Relaxed structures from a DFT study of interstitial Ni in MoS2 (P63/mmc)

They can include metastable forms and reference structures, such as a clean host or a free molecule. Learned potentials proposed many of the starting structures, and made any amorphous part.

A periodic cell (Mo18NiS36, charge +2), relaxed in r2SCAN+rVV10:
55
Lattice="9.5196 0 0 4.7598 8.2442 0 0 0 12.4361" pbc="T T T"
Ni 3.162 1.827 0.508
S 1.54 0.889 1.532
S 4.808 0.898 1.531
S 3.182 3.715 1.529
S 6.349 3.666 1.549
S 9.523 3.666 1.55
S 7.937 6.413 1.549
S 11.113 6.415 1.548
S 7.936 0.92 1.554
S 4.764 6.413 1.552
Mo 3.166 1.827 3.092
Mo 6.347 1.832 3.095
Mo 9.507 1.831 3.098
Mo 4.762 4.579 3.094
Mo 7.928 4.577 3.087
Mo 11.095 4.581 3.093
Mo 6.34 7.316 3.097
Mo 9.516 7.317 3.094
Mo 12.69 7.324 3.096
S 1.59 0.919 4.641
S 4.755 0.919 4.639
S 3.172 3.664 4.637
S 6.351 3.67 4.648
S 9.518 3.672 4.649
S 7.936 6.412 4.648
S 7.931 0.917 4.652
S 4.758 6.414 4.651
S 11.109 6.416 4.65
S 3.173 1.83 7.798
S 6.352 1.833 7.791
S 9.513 1.832 7.79
S 4.767 4.579 7.79
S 7.934 4.577 7.801
S 11.1 4.581 7.79
S 6.346 7.316 7.79
S 9.521 7.317 7.79
S 12.693 7.324 7.795
Mo 1.577 0.911 9.338
Mo 4.779 0.91 9.338
Mo 7.938 0.921 9.348
Mo 3.177 3.685 9.339
Mo 4.766 6.414 9.347
Mo 11.111 6.415 9.347
Mo 6.351 3.667 9.352
Mo 9.526 3.667 9.351
Mo 7.938 6.419 9.351
S 3.169 1.831 10.847
S 6.344 1.825 10.891
S 9.515 1.824 10.891
S 4.753 4.584 10.892
S 7.932 4.58 10.896
S 11.106 4.585 10.893
S 6.338 7.329 10.891
S 9.522 7.328 10.893
S 12.69 7.327 10.894

A periodic cell (Mo18NiS36, charge +2, atomic moments summing to 1.9 μB), relaxed in r2SCAN+rVV10:
55
Lattice="9.5196 0 0 4.7598 8.2442 0 0 0 12.4361" pbc="T T T"
Ni 14.242 8.22 -0.001
S 4.761 0.916 1.544
S 3.17 3.672 1.543
S 6.356 3.674 1.54
S 1.554 0.902 1.562
S 7.969 0.905 1.564
S 9.523 3.67 1.561
S 7.935 6.419 1.561
S 11.112 6.42 1.562
S 4.764 6.456 1.566
Mo 3.178 1.838 3.086
Mo 6.335 1.839 3.087
Mo 9.516 1.845 3.133
Mo 4.757 4.57 3.087
Mo 7.931 4.582 3.109
Mo 11.108 4.582 3.11
Mo 6.354 7.324 3.134
Mo 9.52 7.333 3.109
Mo 12.683 7.326 3.135
S 1.603 0.93 4.666
S 4.761 0.935 4.653
S 7.918 0.931 4.669
S 3.187 3.662 4.653
S 6.336 3.662 4.652
S 9.521 3.68 4.674
S 4.761 6.397 4.669
S 7.946 6.411 4.675
S 11.1 6.413 4.676
S 3.18 1.832 7.756
S 6.333 1.833 7.754
S 9.521 1.847 7.761
S 4.758 4.564 7.754
S 7.943 4.582 7.776
S 11.093 4.583 7.776
S 6.363 7.316 7.76
S 9.518 7.31 7.778
S 12.676 7.314 7.763
Mo 1.596 0.918 9.298
Mo 4.761 0.912 9.321
Mo 7.927 0.925 9.293
Mo 3.172 3.664 9.32
Mo 6.349 3.663 9.32
Mo 9.522 3.673 9.342
Mo 4.767 6.399 9.293
Mo 7.943 6.406 9.342
Mo 11.1 6.406 9.345
S 3.169 1.825 10.868
S 6.346 1.826 10.868
S 9.517 1.791 10.868
S 4.758 4.576 10.868
S 7.924 4.57 10.889
S 11.109 4.572 10.887
S 6.313 7.339 10.868
S 9.518 7.328 10.886
S 12.731 7.346 10.858

A periodic cell (Mo18NiS36, charge +4, atomic moments summing to 3.6 μB), relaxed in r2SCAN+rVV10:
55
Lattice="9.5196 0 0 4.7598 8.2442 0 0 0 12.4361" pbc="T T T"
S 1.551 0.902 1.582
S 4.761 0.92 1.564
S 7.97 0.904 1.581
S 3.17 3.673 1.563
S 6.354 3.674 1.56
S 9.52 3.673 1.59
S 7.934 6.419 1.59
S 11.108 6.42 1.59
S 4.762 6.456 1.581
Mo 3.178 1.837 3.103
Mo 6.335 1.837 3.104
Mo 4.756 4.571 3.106
Mo 7.921 4.576 3.13
Mo 11.111 4.577 3.129
Mo 9.517 7.338 3.129
Mo 9.516 1.845 3.154
Mo 6.353 7.322 3.153
Mo 12.68 7.323 3.152
S 1.606 0.93 4.676
S 4.763 0.939 4.663
S 7.92 0.929 4.677
S 3.191 3.659 4.664
S 6.334 3.659 4.663
S 9.524 3.679 4.686
S 4.762 6.397 4.678
S 7.945 6.412 4.687
S 11.102 6.412 4.687
S 3.177 1.832 7.743
S 6.334 1.832 7.742
S 4.755 4.565 7.743
S 9.517 1.847 7.752
S 7.945 4.585 7.766
S 11.088 4.585 7.766
S 6.36 7.316 7.752
S 9.517 7.306 7.766
S 12.673 7.315 7.754
Mo 1.599 0.921 9.278
Mo 4.762 0.907 9.3
Mo 7.926 0.923 9.276
Mo 3.168 3.667 9.3
Mo 6.357 3.668 9.299
Mo 9.523 3.673 9.323
Mo 4.764 6.399 9.275
Mo 7.943 6.407 9.325
Mo 11.101 6.407 9.327
S 3.171 1.824 10.84
S 6.345 1.825 10.84
S 9.518 1.789 10.849
S 4.759 4.571 10.839
S 6.31 7.34 10.849
S 12.73 7.343 10.847
S 7.925 4.57 10.869
S 11.108 4.571 10.867
S 9.517 7.324 10.865
Ni 14.272 8.24 12.433

A periodic cell (Mo18NiS36, charge +4), relaxed in r2SCAN+rVV10:
55
Lattice="9.5196 0 0 4.7598 8.2442 0 0 0 12.4361" pbc="T T T"
Ni 3.158 1.831 0.513
S 1.542 0.896 1.575
S 4.799 0.905 1.571
S 7.934 0.921 1.597
S 3.178 3.71 1.577
S 6.349 3.67 1.592
S 9.521 3.669 1.592
S 4.761 6.416 1.597
S 7.936 6.415 1.59
S 11.111 6.419 1.59
Mo 3.165 1.825 3.131
Mo 6.348 1.834 3.137
Mo 9.506 1.831 3.142
Mo 4.759 4.58 3.137
Mo 7.929 4.574 3.133
Mo 11.096 4.581 3.138
Mo 6.34 7.316 3.14
Mo 9.514 7.316 3.136
Mo 12.688 7.325 3.146
S 1.591 0.917 4.675
S 4.762 0.915 4.668
S 7.935 0.916 4.686
S 3.174 3.659 4.673
S 6.354 3.666 4.684
S 9.521 3.669 4.685
S 4.763 6.411 4.687
S 7.94 6.41 4.682
S 11.109 6.413 4.686
S 3.17 1.831 7.781
S 6.346 1.834 7.758
S 9.511 1.834 7.757
S 4.76 4.582 7.758
S 7.93 4.581 7.764
S 11.1 4.585 7.757
S 6.341 7.323 7.758
S 9.519 7.324 7.758
S 12.689 7.328 7.76
Mo 1.576 0.911 9.297
Mo 4.782 0.911 9.299
Mo 7.938 0.92 9.3
Mo 3.179 3.686 9.295
Mo 6.35 3.668 9.3
Mo 9.53 3.667 9.298
Mo 4.766 6.416 9.299
Mo 7.939 6.419 9.3
Mo 11.112 6.416 9.298
S 3.173 1.829 10.83
S 6.351 1.822 10.846
S 9.516 1.822 10.845
S 4.756 4.58 10.848
S 7.935 4.574 10.844
S 11.108 4.58 10.848
S 6.338 7.322 10.846
S 9.527 7.319 10.849
S 12.692 7.323 10.848

A periodic cell (Mo18NiS36), relaxed in r2SCAN+rVV10:
55
Lattice="9.5196 0 0 4.7598 8.2442 0 0 0 12.4361" pbc="T T T"
Ni 3.158 1.823 0.523
S 1.518 0.88 1.528
S 4.822 0.891 1.53
S 3.181 3.73 1.528
S 7.933 0.922 1.581
S 6.352 3.669 1.575
S 9.518 3.669 1.574
S 4.761 6.412 1.58
S 7.935 6.41 1.572
S 11.111 6.415 1.578
Mo 3.167 1.828 3.1
Mo 6.349 1.84 3.134
Mo 9.508 1.838 3.135
Mo 4.767 4.578 3.133
Mo 7.931 4.579 3.128
Mo 11.095 4.578 3.129
Mo 6.346 7.314 3.132
Mo 9.513 7.318 3.129
Mo 12.69 7.326 3.131
S 1.604 0.926 4.662
S 4.743 0.926 4.661
S 7.932 0.917 4.689
S 3.174 3.645 4.662
S 6.352 3.668 4.687
S 9.521 3.668 4.686
S 4.761 6.413 4.688
S 7.935 6.413 4.684
S 11.107 6.413 4.685
S 3.173 1.832 7.771
S 6.349 1.833 7.759
S 9.514 1.832 7.758
S 4.763 4.58 7.759
S 7.933 4.579 7.765
S 11.102 4.582 7.758
S 6.344 7.322 7.757
S 9.52 7.324 7.759
S 12.693 7.327 7.763
Mo 1.579 0.911 9.308
Mo 4.774 0.912 9.311
Mo 7.936 0.921 9.316
Mo 3.177 3.68 9.312
Mo 6.35 3.666 9.315
Mo 9.526 3.665 9.316
Mo 4.766 6.413 9.316
Mo 7.937 6.417 9.315
Mo 11.109 6.414 9.314
S 3.168 1.829 10.859
S 6.345 1.828 10.868
S 9.52 1.826 10.867
S 4.758 4.579 10.868
S 7.934 4.578 10.87
S 11.106 4.581 10.868
S 6.344 7.328 10.868
S 9.522 7.325 10.868
S 12.692 7.326 10.868

A periodic cell (Mo18NiS36, charge +1, atomic moments summing to 0.9 μB), relaxed in r2SCAN+rVV10:
55
Lattice="9.5196 0 0 4.7598 8.2442 0 0 0 12.4361" pbc="T T T"
Ni 3.164 1.826 0.51
S 1.535 0.888 1.533
S 4.811 0.896 1.532
S 3.18 3.719 1.53
S 7.935 0.921 1.561
S 6.349 3.667 1.557
S 9.521 3.668 1.557
S 4.763 6.413 1.56
S 7.936 6.413 1.556
S 11.111 6.416 1.558
Mo 3.167 1.827 3.098
Mo 6.348 1.835 3.11
Mo 9.507 1.834 3.112
Mo 4.763 4.579 3.109
Mo 7.929 4.578 3.102
Mo 11.096 4.58 3.108
Mo 6.343 7.315 3.111
Mo 9.515 7.317 3.108
Mo 12.69 7.325 3.108
S 4.753 0.92 4.65
S 3.173 3.659 4.649
S 1.593 0.92 4.651
S 7.932 0.916 4.665
S 6.352 3.669 4.663
S 9.518 3.67 4.662
S 4.759 6.413 4.665
S 7.936 6.411 4.662
S 11.109 6.415 4.664
S 3.173 1.831 7.786
S 6.352 1.834 7.777
S 9.513 1.833 7.777
S 4.765 4.581 7.777
S 7.933 4.579 7.787
S 11.1 4.582 7.777
S 6.345 7.318 7.777
S 9.52 7.319 7.777
S 12.692 7.326 7.783
Mo 1.577 0.91 9.325
Mo 4.777 0.91 9.326
Mo 7.937 0.921 9.337
Mo 3.177 3.684 9.327
Mo 6.35 3.667 9.338
Mo 9.526 3.666 9.338
Mo 4.766 6.413 9.336
Mo 7.937 6.418 9.337
Mo 11.109 6.414 9.334
S 3.17 1.83 10.848
S 6.344 1.826 10.884
S 9.518 1.825 10.885
S 4.755 4.581 10.885
S 7.932 4.579 10.888
S 11.107 4.583 10.886
S 6.341 7.329 10.884
S 9.522 7.327 10.885
S 12.691 7.326 10.887

A periodic cell (Mo38NiS76), relaxed in r2SCAN+rVV10:
115
Lattice="-11.1062 -8.2442 0 1.5866 -13.7404 0 -3.1732 -5.4962 12.4361" pbc="T T T"
Ni -7.938 -6.415 0.525
S -7.995 -21.104 1.525
S -6.346 -18.25 1.526
S -6.286 -7.363 1.526
S -9.527 -18.316 1.569
S -7.938 -15.566 1.574
S -4.754 -15.566 1.574
S -1.585 -15.57 1.575
S -9.521 -12.825 1.574
S -6.346 -12.827 1.575
S -3.174 -12.824 1.574
S -0.01 -12.822 1.574
S -11.11 -10.084 1.574
S -7.933 -10.085 1.569
S -4.758 -10.085 1.574
S -1.59 -10.075 1.575
S -3.166 -7.327 1.574
S -0.001 -7.326 1.574
S -4.753 -4.576 1.57
S -1.586 -4.581 1.574
Mo -6.348 -20.153 3.105
Mo -9.53 -20.143 3.128
Mo -7.946 -17.401 3.128
Mo -4.748 -17.4 3.129
Mo -9.521 -14.655 3.131
Mo -6.346 -14.659 3.129
Mo -3.172 -14.653 3.132
Mo 0.001 -14.655 3.129
Mo -11.108 -11.911 3.131
Mo -7.934 -11.912 3.128
Mo -4.759 -11.912 3.132
Mo -1.591 -11.907 3.132
Mo -9.517 -9.173 3.128
Mo -6.35 -9.173 3.128
Mo -3.176 -9.16 3.129
Mo -0.004 -9.158 3.128
Mo -4.752 -6.404 3.129
Mo -1.585 -6.412 3.131
Mo -3.171 -3.663 3.128
S -7.923 -21.062 4.663
S -9.523 -18.318 4.685
S -6.347 -18.333 4.664
S -3.171 -18.319 4.685
S -11.107 -15.573 4.686
S -7.933 -15.573 4.686
S -4.759 -15.572 4.686
S -1.585 -15.571 4.684
S -9.52 -12.824 4.686
S -6.347 -12.827 4.685
S -3.174 -12.824 4.689
S -0.001 -12.823 4.686
S -11.106 -10.076 4.686
S -7.933 -10.079 4.684
S -4.761 -10.077 4.686
S -1.589 -10.074 4.685
S -6.358 -7.322 4.663
S -3.174 -7.328 4.686
S -1.588 -4.58 4.686
S -11.111 -22.894 7.766
S -9.519 -20.151 7.774
S -6.345 -20.152 7.774
S -11.107 -17.405 7.775
S -7.932 -17.407 7.774
S -4.762 -17.405 7.774
S -1.595 -17.403 7.765
S -12.696 -14.664 7.765
S -9.516 -14.664 7.766
S -6.344 -14.658 7.775
S -3.173 -14.656 7.775
S -11.106 -11.909 7.774
S -7.925 -11.908 7.766
S -4.757 -11.909 7.775
S -1.588 -11.906 7.775
S -9.514 -9.154 7.766
S -6.346 -9.161 7.774
S -3.175 -9.163 7.774
S -4.762 -6.414 7.773
Mo -9.52 -23.802 9.316
Mo -11.108 -21.067 9.328
Mo -7.931 -21.067 9.328
Mo -12.694 -18.32 9.331
Mo -9.52 -18.32 9.33
Mo -6.346 -18.321 9.331
Mo -3.175 -18.32 9.328
Mo -11.106 -15.57 9.325
Mo -7.932 -15.575 9.328
Mo -4.759 -15.573 9.33
Mo -1.584 -15.574 9.325
Mo -12.706 -12.832 9.315
Mo -9.507 -12.832 9.316
Mo -6.344 -12.824 9.329
Mo -3.172 -12.824 9.331
Mo -7.935 -10.078 9.325
Mo -4.76 -10.078 9.331
Mo -6.347 -7.329 9.33
Mo -3.174 -7.33 9.328
S -11.104 -22.899 10.879
S -7.935 -22.899 10.879
S -12.692 -20.151 10.886
S -9.519 -20.152 10.885
S -6.346 -20.153 10.886
S -11.107 -17.401 10.885
S -7.933 -17.405 10.886
S -4.76 -17.405 10.886
S -1.587 -17.408 10.879
S -12.696 -14.656 10.879
S -9.517 -14.656 10.879
S -6.346 -14.658 10.885
S -3.17 -14.659 10.885
S -11.107 -11.909 10.858
S -7.933 -11.912 10.879
S -4.759 -11.91 10.886
S -6.349 -9.163 10.885
S -3.175 -9.161 10.886
S -4.761 -6.413 10.885

A periodic cell (Mo38NiS76, charge +1, atomic moments summing to 0.9 μB), relaxed in r2SCAN+rVV10:
115
Lattice="-11.1062 -8.2442 0 1.5866 -13.7404 0 -3.1732 -5.4962 12.4361" pbc="T T T"
Ni -7.936 -6.415 0.498
S -7.983 -21.098 1.536
S -6.346 -18.263 1.536
S -6.296 -7.358 1.537
S -9.525 -18.317 1.557
S -7.938 -15.561 1.559
S -4.752 -15.561 1.559
S -1.586 -15.571 1.558
S -9.522 -12.824 1.558
S -6.345 -12.825 1.558
S -3.173 -12.824 1.559
S -0.014 -12.825 1.559
S -11.114 -10.087 1.559
S -7.933 -10.083 1.557
S -4.753 -10.088 1.56
S -1.588 -10.077 1.558
S -3.16 -7.33 1.559
S 0.001 -7.326 1.558
S -4.754 -4.577 1.556
S -1.585 -4.582 1.558
Mo -6.347 -20.153 3.108
Mo -9.531 -20.148 3.112
Mo -7.942 -17.397 3.111
Mo -4.75 -17.397 3.111
Mo -9.521 -14.653 3.115
Mo -6.346 -14.655 3.113
Mo -3.171 -14.653 3.116
Mo -0.001 -14.657 3.113
Mo -11.109 -11.911 3.115
Mo -7.934 -11.91 3.111
Mo -4.758 -11.912 3.116
Mo -1.59 -11.908 3.116
Mo -9.522 -9.173 3.111
Mo -6.345 -9.173 3.112
Mo -3.172 -9.162 3.114
Mo -0.001 -9.16 3.112
Mo -4.748 -6.408 3.112
Mo -1.583 -6.413 3.115
Mo -3.172 -3.664 3.112
S -7.933 -21.069 4.656
S -9.522 -18.319 4.668
S -6.346 -18.321 4.656
S -3.171 -18.319 4.668
S -11.105 -15.573 4.67
S -7.933 -15.569 4.669
S -4.757 -15.569 4.67
S -1.586 -15.573 4.669
S -9.52 -12.823 4.67
S -6.348 -12.825 4.669
S -3.173 -12.824 4.673
S -0.004 -12.825 4.67
S -11.109 -10.079 4.67
S -7.933 -10.079 4.668
S -4.757 -10.08 4.671
S -1.586 -10.075 4.67
S -6.347 -7.328 4.656
S -3.17 -7.33 4.67
S -1.588 -4.581 4.67
S -11.113 -22.892 7.759
S -6.345 -20.151 7.768
S -9.52 -20.15 7.768
S -11.108 -17.405 7.769
S -7.933 -17.408 7.768
S -4.763 -17.405 7.768
S -1.598 -17.403 7.758
S -12.698 -14.667 7.759
S -9.516 -14.666 7.758
S -6.344 -14.659 7.768
S -3.174 -14.656 7.769
S -11.107 -11.908 7.764
S -7.923 -11.907 7.759
S -4.757 -11.909 7.768
S -1.589 -11.905 7.768
S -9.514 -9.152 7.758
S -6.346 -9.161 7.769
S -3.177 -9.164 7.768
S -4.764 -6.415 7.768
Mo -9.52 -23.798 9.307
Mo -11.109 -21.066 9.322
Mo -7.932 -21.066 9.322
Mo -12.695 -18.319 9.324
Mo -9.52 -18.32 9.324
Mo -6.347 -18.321 9.324
Mo -3.177 -18.321 9.321
Mo -11.107 -15.57 9.319
Mo -7.932 -15.575 9.321
Mo -4.759 -15.574 9.324
Mo -1.585 -15.574 9.319
Mo -12.71 -12.834 9.307
Mo -9.504 -12.834 9.307
Mo -6.344 -12.824 9.321
Mo -3.172 -12.824 9.324
Mo -7.935 -10.077 9.319
Mo -4.761 -10.078 9.324
Mo -6.348 -7.329 9.324
Mo -3.176 -7.331 9.322
S -11.107 -11.909 10.826
S -11.104 -22.896 10.871
S -7.936 -22.897 10.871
S -12.693 -20.151 10.879
S -9.52 -20.151 10.878
S -6.347 -20.152 10.879
S -11.108 -17.401 10.877
S -7.933 -17.405 10.879
S -4.761 -17.405 10.879
S -1.59 -17.409 10.871
S -12.699 -14.657 10.871
S -9.515 -14.657 10.871
S -6.346 -14.658 10.877
S -3.17 -14.659 10.877
S -7.931 -11.913 10.871
S -4.759 -11.911 10.879
S -6.35 -9.163 10.878
S -3.176 -9.161 10.879
S -4.762 -6.413 10.878

A periodic cell (Mo18NiS36, charge +2, net moment 2 μB), relaxed in HSE06:
55
Lattice="9.5196 0 0 4.7598 8.2442 0 0 0 12.4361" pbc="T T T"
S 1.555 0.902 1.595
S 4.76 0.914 1.57
S 7.967 0.905 1.594
S 3.168 3.671 1.569
S 6.355 3.673 1.565
S 9.52 3.669 1.59
S 7.933 6.418 1.59
S 11.11 6.419 1.591
S 4.763 6.454 1.595
Mo 3.178 1.837 3.091
Mo 6.335 1.837 3.091
Mo 9.517 1.845 3.143
Mo 4.756 4.57 3.091
Mo 7.928 4.58 3.117
Mo 11.106 4.581 3.117
Mo 6.353 7.323 3.143
Mo 9.517 7.331 3.117
Mo 12.681 7.324 3.143
S 4.761 0.936 4.636
S 3.188 3.661 4.637
S 6.333 3.66 4.636
S 1.605 0.93 4.654
S 7.916 0.931 4.654
S 9.521 3.68 4.661
S 4.76 6.395 4.655
S 7.944 6.411 4.662
S 11.099 6.412 4.662
S 3.18 1.833 7.769
S 6.335 1.834 7.767
S 9.521 1.85 7.775
S 4.759 4.564 7.767
S 7.946 4.584 7.792
S 11.092 4.584 7.793
S 6.365 7.315 7.775
S 9.519 7.309 7.793
S 12.674 7.314 7.776
Mo 1.598 0.92 9.29
Mo 4.763 0.913 9.313
Mo 7.928 0.924 9.285
Mo 3.174 3.665 9.312
Mo 6.351 3.665 9.311
Mo 9.523 3.673 9.338
Mo 4.766 6.399 9.285
Mo 7.944 6.407 9.338
Mo 11.101 6.407 9.339
S 3.171 1.826 10.84
S 6.347 1.828 10.839
S 9.517 1.793 10.836
S 4.76 4.576 10.839
S 6.314 7.339 10.837
S 12.728 7.344 10.829
S 7.924 4.571 10.864
S 11.111 4.572 10.86
S 9.519 7.33 10.86
Ni 14.251 8.226 12.434

A periodic cell (Mo18NiS36, charge +1, net moment 1 μB), relaxed in HSE06:
55
Lattice="9.5196 0 0 4.7598 8.2442 0 0 0 12.4361" pbc="T T T"
Ni 3.166 1.829 0.452
S 1.541 0.891 1.622
S 4.803 0.893 1.62
S 7.932 0.92 1.615
S 3.174 3.715 1.62
S 6.348 3.666 1.61
S 9.519 3.667 1.61
S 4.762 6.411 1.614
S 7.934 6.412 1.609
S 11.105 6.413 1.611
Mo 7.93 4.578 3.139
Mo 9.517 7.314 3.15
Mo 12.69 7.325 3.147
Mo 3.167 1.828 3.16
Mo 6.352 1.836 3.15
Mo 9.505 1.835 3.152
Mo 4.766 4.582 3.15
Mo 11.093 4.583 3.151
Mo 6.342 7.313 3.151
S 1.581 0.913 4.682
S 4.764 0.913 4.68
S 7.931 0.915 4.685
S 3.173 3.669 4.681
S 6.353 3.668 4.683
S 9.514 3.669 4.683
S 4.758 6.411 4.686
S 7.934 6.406 4.683
S 11.107 6.413 4.685
S 3.174 1.832 7.755
S 6.358 1.836 7.755
S 9.509 1.835 7.755
S 4.769 4.587 7.755
S 7.934 4.581 7.77
S 11.098 4.588 7.754
S 6.343 7.317 7.755
S 9.523 7.316 7.754
S 12.692 7.327 7.769
Mo 1.571 0.907 9.276
Mo 4.785 0.906 9.276
Mo 7.937 0.922 9.299
Mo 3.177 3.692 9.276
Mo 6.349 3.666 9.299
Mo 9.527 3.665 9.298
Mo 4.767 6.413 9.299
Mo 7.936 6.42 9.298
Mo 11.105 6.412 9.298
S 3.175 1.831 10.743
S 6.346 1.826 10.828
S 9.521 1.825 10.828
S 4.756 4.581 10.829
S 7.934 4.58 10.832
S 11.11 4.581 10.83
S 6.342 7.33 10.828
S 9.524 7.329 10.83
S 12.692 7.326 10.832

A periodic cell (Mo18NiS36, charge +2), relaxed in HSE06:
55
Lattice="9.5196 0 0 4.7598 8.2442 0 0 0 12.4361" pbc="T T T"
Ni 3.165 1.829 0.504
S 1.541 0.89 1.561
S 4.806 0.897 1.56
S 7.934 0.918 1.573
S 3.18 3.714 1.559
S 6.347 3.665 1.567
S 9.52 3.667 1.568
S 4.761 6.413 1.571
S 7.935 6.412 1.568
S 11.112 6.416 1.566
Mo 3.167 1.826 3.084
Mo 6.349 1.83 3.094
Mo 9.506 1.83 3.096
Mo 4.761 4.582 3.093
Mo 7.926 4.576 3.088
Mo 11.096 4.584 3.092
Mo 6.338 7.316 3.095
Mo 9.519 7.316 3.093
Mo 12.691 7.325 3.098
S 1.587 0.916 4.624
S 4.755 0.915 4.623
S 7.931 0.916 4.635
S 3.17 3.664 4.62
S 6.348 3.667 4.631
S 9.518 3.67 4.63
S 4.758 6.412 4.634
S 7.935 6.41 4.63
S 11.107 6.414 4.634
S 3.175 1.831 7.815
S 6.353 1.834 7.808
S 9.516 1.833 7.807
S 4.766 4.581 7.808
S 7.934 4.579 7.816
S 11.102 4.582 7.807
S 6.347 7.319 7.807
S 9.522 7.319 7.806
S 12.694 7.326 7.811
Mo 1.576 0.911 9.34
Mo 4.78 0.909 9.34
Mo 7.938 0.922 9.346
Mo 3.177 3.686 9.341
Mo 9.525 3.667 9.349
Mo 4.767 6.413 9.346
Mo 7.938 6.418 9.348
Mo 11.11 6.415 9.345
Mo 6.351 3.667 9.35
S 3.172 1.831 10.821
S 6.348 1.826 10.874
S 9.515 1.826 10.873
S 4.756 4.586 10.874
S 7.933 4.581 10.878
S 11.106 4.587 10.876
S 6.34 7.327 10.873
S 9.524 7.326 10.875
S 12.692 7.328 10.876

A periodic cell (Mo18NiS36, charge +2, net moment 2 μB), relaxed in DD-RSH-CAM:
55
Lattice="9.5196 0 0 4.7598 8.2442 0 0 0 12.4361" pbc="T T T"
S 1.568 0.911 1.627
S 4.76 0.916 1.592
S 7.953 0.914 1.625
S 3.169 3.671 1.591
S 6.353 3.673 1.588
S 9.52 3.668 1.61
S 4.763 6.436 1.626
S 7.932 6.418 1.61
S 11.109 6.418 1.609
Mo 3.181 1.839 3.118
Mo 6.332 1.839 3.119
Mo 4.756 4.568 3.119
Mo 7.929 4.58 3.138
Mo 11.105 4.58 3.138
Mo 9.517 7.331 3.137
Mo 9.516 1.845 3.167
Mo 6.354 7.323 3.166
Mo 12.68 7.323 3.164
S 1.606 0.931 4.679
S 4.761 0.933 4.662
S 7.915 0.93 4.679
S 3.185 3.662 4.662
S 6.336 3.662 4.662
S 9.521 3.68 4.683
S 4.759 6.395 4.679
S 7.944 6.411 4.683
S 11.098 6.411 4.683
S 3.182 1.833 7.747
S 6.335 1.834 7.746
S 4.758 4.564 7.746
S 9.521 1.85 7.75
S 7.943 4.583 7.767
S 11.094 4.582 7.768
S 6.365 7.316 7.75
S 9.518 7.311 7.768
S 12.673 7.314 7.751
Mo 1.599 0.921 9.267
Mo 4.763 0.913 9.292
Mo 7.926 0.923 9.262
Mo 3.174 3.664 9.292
Mo 6.35 3.664 9.291
Mo 9.523 3.676 9.311
Mo 4.765 6.399 9.262
Mo 7.947 6.406 9.311
Mo 11.097 6.405 9.312
S 3.171 1.827 10.82
S 6.348 1.827 10.819
S 9.517 1.809 10.805
S 4.76 4.577 10.82
S 7.926 4.572 10.842
S 11.109 4.573 10.838
S 6.327 7.331 10.805
S 9.518 7.328 10.838
S 12.712 7.334 10.799
Ni 14.262 8.234 12.433

A periodic cell (Mo18NiS36, charge +1, net moment 1 μB), relaxed in DD-RSH-CAM:
55
Lattice="9.5196 0 0 4.7598 8.2442 0 0 0 12.4361" pbc="T T T"
Ni 3.162 1.828 0.427
S 1.532 0.886 1.65
S 4.809 0.889 1.648
S 7.932 0.922 1.634
S 3.174 3.724 1.648
S 6.349 3.667 1.63
S 9.52 3.666 1.631
S 4.763 6.41 1.633
S 7.934 6.413 1.63
S 11.104 6.412 1.63
Mo 3.167 1.827 3.183
Mo 6.354 1.837 3.171
Mo 9.503 1.835 3.174
Mo 4.767 4.582 3.172
Mo 7.931 4.578 3.158
Mo 11.093 4.585 3.173
Mo 6.341 7.311 3.173
Mo 9.518 7.313 3.172
Mo 12.689 7.325 3.166
S 1.581 0.913 4.704
S 4.765 0.914 4.701
S 7.931 0.914 4.706
S 3.174 3.669 4.702
S 6.356 3.67 4.702
S 9.513 3.669 4.703
S 4.758 6.411 4.706
S 7.934 6.405 4.703
S 11.107 6.413 4.705
S 3.174 1.832 7.723
S 6.364 1.838 7.735
S 9.504 1.835 7.736
S 4.774 4.591 7.735
S 11.093 4.591 7.734
S 6.341 7.312 7.736
S 9.523 7.311 7.734
S 7.935 4.581 7.757
S 12.691 7.326 7.756
Mo 1.569 0.906 9.247
Mo 4.789 0.904 9.246
Mo 3.177 3.696 9.246
Mo 7.937 0.923 9.284
Mo 6.349 3.666 9.282
Mo 9.528 3.664 9.282
Mo 4.767 6.412 9.284
Mo 7.936 6.421 9.282
Mo 11.103 6.411 9.283
S 3.177 1.832 10.688
S 6.342 1.825 10.809
S 9.525 1.823 10.81
S 4.753 4.578 10.81
S 7.934 4.58 10.816
S 11.113 4.578 10.811
S 6.342 7.335 10.81
S 9.523 7.333 10.811
S 12.691 7.325 10.817

A periodic cell (Mo18NiS36), relaxed in DD-RSH-CAM:
55
Lattice="9.5196 0 0 4.7598 8.2442 0 0 0 12.4361" pbc="T T T"
Ni 3.16 1.823 0.524
S 1.517 0.879 1.551
S 4.822 0.889 1.554
S 7.932 0.92 1.598
S 3.179 3.731 1.552
S 6.351 3.668 1.596
S 9.515 3.669 1.594
S 4.759 6.411 1.597
S 7.933 6.408 1.593
S 11.11 6.415 1.597
Mo 3.168 1.827 3.086
Mo 6.35 1.838 3.133
Mo 9.507 1.838 3.133
Mo 4.766 4.579 3.132
Mo 7.931 4.579 3.129
Mo 11.095 4.578 3.128
Mo 6.345 7.313 3.131
Mo 9.513 7.317 3.128
Mo 12.69 7.326 3.131
S 1.605 0.926 4.639
S 4.74 0.926 4.639
S 3.172 3.642 4.639
S 7.932 0.917 4.669
S 6.35 3.667 4.667
S 9.519 3.666 4.665
S 4.761 6.412 4.668
S 7.934 6.413 4.664
S 11.104 6.411 4.664
S 3.174 1.832 7.79
S 6.349 1.833 7.78
S 9.516 1.833 7.779
S 4.763 4.581 7.78
S 7.934 4.58 7.785
S 11.105 4.582 7.779
S 6.346 7.324 7.779
S 9.521 7.325 7.779
S 12.693 7.328 7.784
Mo 1.581 0.913 9.312
Mo 4.773 0.913 9.314
Mo 7.937 0.921 9.317
Mo 3.176 3.679 9.314
Mo 6.35 3.666 9.316
Mo 9.526 3.666 9.316
Mo 4.766 6.414 9.317
Mo 7.938 6.418 9.316
Mo 11.109 6.415 9.315
S 3.171 1.83 10.837
S 6.347 1.829 10.849
S 9.52 1.828 10.848
S 4.76 4.581 10.848
S 7.934 4.58 10.85
S 11.107 4.583 10.849
S 6.345 7.328 10.849
S 9.523 7.326 10.849
S 12.693 7.327 10.85
